Relaxed structures: N

Hydrostatic pressure was applied to N. The atoms and the lattice relaxed at each pressure.

N (Pa-3), relaxed in LDA (GPAW):
{"group": "Pa-3", "cell": {"a": 5.165}, "sites": [["N", "8c", 0.0612, 0.0612, 0.0612]]}

N (Pa-3), relaxed in vdW-DF3-opt1 (Quantum ESPRESSO):
{"group": "Pa-3", "cell": {"a": 5.42}, "sites": [["N", "8c", 0.0588, 0.0588, 0.0588]]}

N (Pa-3), relaxed in r2SCAN+D4 (our DFT code):
{"group": "Pa-3", "cell": {"a": 5.596}, "sites": [["N", "8c", 0.0564, 0.0564, 0.0564]]}

N (Pa-3), relaxed in vdW-DF-cx (SIESTA):
{"group": "Pa-3", "cell": {"a": 5.516}, "sites": [["N", "8c", 0.0594, 0.0594, 0.0594]]}

N (Pa-3), at 1 GPa, relaxed in rVV10 (our DFT code) (doubtful: two programs disagree under rVV10):
{"group": "Pa-3", "cell": {"a": 5.187}, "sites": [["N", "8c", 0.0614, 0.0614, 0.0614]]}

N (Pa-3), at 1 GPa, relaxed in r2SCAN+D3(BJ) (our DFT code) (doubtful: two programs disagree under rVV10):
{"group": "Pa-3", "cell": {"a": 5.225}, "sites": [["N", "8c", 0.0604, 0.0604, 0.0604]]}

N (Pa-3), at 1 GPa, relaxed in LDA (GPAW):
{"group": "Pa-3", "cell": {"a": 4.992}, "sites": [["N", "8c", 0.0633, 0.0633, 0.0633]]}

N (Pa-3), at 1 GPa, relaxed in vdW-DF3-opt1 (Quantum ESPRESSO):
{"group": "Pa-3", "cell": {"a": 5.159}, "sites": [["N", "8c", 0.0617, 0.0617, 0.0617]]}

N (Pa-3), at 1 GPa, relaxed in r2SCAN+D4 (our DFT code):
{"group": "Pa-3", "cell": {"a": 5.24}, "sites": [["N", "8c", 0.0602, 0.0602, 0.0602]]}

N (Pa-3), at 1 GPa, relaxed in vdW-DF-cx (SIESTA):
{"group": "Pa-3", "cell": {"a": 5.279}, "sites": [["N", "8c", 0.062, 0.062, 0.062]]}

N (Pa-3), at 2 GPa, relaxed in rVV10 (our DFT code) (doubtful: two programs disagree under rVV10):
{"group": "Pa-3", "cell": {"a": 5.053}, "sites": [["N", "8c", 0.063, 0.063, 0.063]]}

N (Pa-3), at 2 GPa, relaxed in r2SCAN+D3(BJ) (our DFT code) (doubtful: two programs disagree under rVV10):
{"group": "Pa-3", "cell": {"a": 5.076}, "sites": [["N", "8c", 0.0621, 0.0621, 0.0621]]}

N (Pa-3), at 2 GPa, relaxed in LDA (GPAW):
{"group": "Pa-3", "cell": {"a": 4.887}, "sites": [["N", "8c", 0.0646, 0.0646, 0.0646]]}

N (Pa-3), at 2 GPa, relaxed in vdW-DF3-opt1 (Quantum ESPRESSO):
{"group": "Pa-3", "cell": {"a": 5.024}, "sites": [["N", "8c", 0.0633, 0.0633, 0.0633]]}

N (Pa-3), at 2 GPa, relaxed in r2SCAN+D4 (our DFT code):
{"group": "Pa-3", "cell": {"a": 5.088}, "sites": [["N", "8c", 0.062, 0.062, 0.062]]}

N (Pa-3), at 2 GPa, relaxed in vdW-DF-cx (SIESTA):
{"group": "Pa-3", "cell": {"a": 5.122}, "sites": [["N", "8c", 0.0639, 0.0639, 0.0639]]}

N (Pa-3), at 3 GPa, relaxed in LDA (GPAW):
{"group": "Pa-3", "cell": {"a": 4.811}, "sites": [["N", "8c", 0.0656, 0.0656, 0.0656]]}

N (Pa-3), at 3 GPa, relaxed in r2SCAN+D4 (our DFT code):
{"group": "Pa-3", "cell": {"a": 4.986}, "sites": [["N", "8c", 0.0632, 0.0632, 0.0632]]}

N (Pa-3), at 3 GPa, relaxed in vdW-DF-cx (SIESTA):
{"group": "Pa-3", "cell": {"a": 5.012}, "sites": [["N", "8c", 0.0652, 0.0652, 0.0652]]}
